Crystal record: Al2Tl2OSe3 (P3m1)

This crystal was built from Y2Tl2SSe3 (P3m1) by replacing Y by Al, then replacing S by O.

How was it computed?
Structure relaxed by r2SCAN in a DFT program. Relaxed separately: the hybrid HSE06 and PBEsol.

Computing times, on virtual CPUs of a shared AMD EPYC server
Method | k-points | One run
r2SCAN | 8×8×2 | 46 s on 1 CPU
PBEsol | 8×8×2 | 29 s on 1 CPU
r2SCAN (second run) | 8×8×2 | 26 s on 1 CPU
HSE06 | 8×8×2 | 96 s on 2 CPUs
One run is the wall time to compute the 8-atom cell from scratch, at fixed geometry with those k-points, plus any analysis of its bands, orbitals and charges, which differs between methods.

A machine-learned potential finds that this structure, once disturbed, distorts and gains at least 170 meV per atom. Spin-orbit coupling is left out of the properties listed below, though the crystal holds Tl.

Where are the atoms?
The crystal is trigonal (P3m1). Its primitive cell in POSCAR format:
Al2Tl2OSe3
1.0
-1.7941 3.1075 0
-1.7941 -3.1075 0
0 0 14.8238
O Se Al Tl
1 3 2 2
Direct
0.3333 0.6667 0.1625
0 0 0.3162
0 0 0.658
0.3333 0.6667 0.8519
0.6667 0.3333 0.2214
0.6667 0.3333 0.7545
0 0 0.0217
0.3333 0.6667 0.4853

What does the calculation predict?
Band gap (eV): r2SCAN gives 0.33, HSE06 gives 0.57, PBEsol gives 0.00
Formation energy (eV/atom): r2SCAN gives −0.898, HSE06 gives −0.833, PBEsol gives −0.803
Volume per atom (Å³): r2SCAN gives 20.66, HSE06 gives 20.56, PBEsol gives 20.06
Harmonic-mean electron mass (m_e): r2SCAN gives 0.274, HSE06 gives 0.275
Harmonic-mean hole mass (m_e): r2SCAN gives 0.66, HSE06 gives 0.59
Highest TO phonon at Γ (cm⁻¹): r2SCAN gives 434, HSE06 gives 446, PBEsol gives 387

In r2SCAN the gap is indirect; the valence edge is mainly Se p; the conduction edge is mainly Tl p.

What is known of its stability?
At 0 K, r2SCAN finds it unstable, with imaginary vibration at the zone centre (down to 169i cm⁻¹).